Relaxed structures: TaNO

In TaNO, every O atom was replaced by S or Se. Each began in the structure of TaNO, and the atoms and the lattice relaxed within its symmetry.

TaNS (P21/c), relaxed in r2SCAN (VASP):
{"group": "P2_1/c", "cell": {"a": 5.437, "b": 5.585, "c": 5.43, "beta": 98.72}, "sites": [["N", "4e", 0.4473, 0.7379, 0.9964], ["S", "4e", 0.0975, 0.1163, 0.7926], ["Ta", "4e", 0.3445, 0.0199, 0.2217]]}

TaNS (P21/c), relaxed in PBEsol (VASP):
{"group": "P2_1/c", "cell": {"a": 5.275, "b": 5.592, "c": 5.459, "beta": 98.22}, "sites": [["N", "4e", 0.4373, 0.7351, 0.9962], ["S", "4e", 0.1011, 0.1202, 0.7985], ["Ta", "4e", 0.3527, 0.0193, 0.2224]]}

TaNSe (P21/c), relaxed in r2SCAN (VASP):
{"group": "P2_1/c", "cell": {"a": 5.543, "b": 5.731, "c": 5.589, "beta": 98.55}, "sites": [["N", "4e", 0.4429, 0.7346, 0.9974], ["Se", "4e", 0.1045, 0.1182, 0.7917], ["Ta", "4e", 0.366, 0.0128, 0.2257]]}
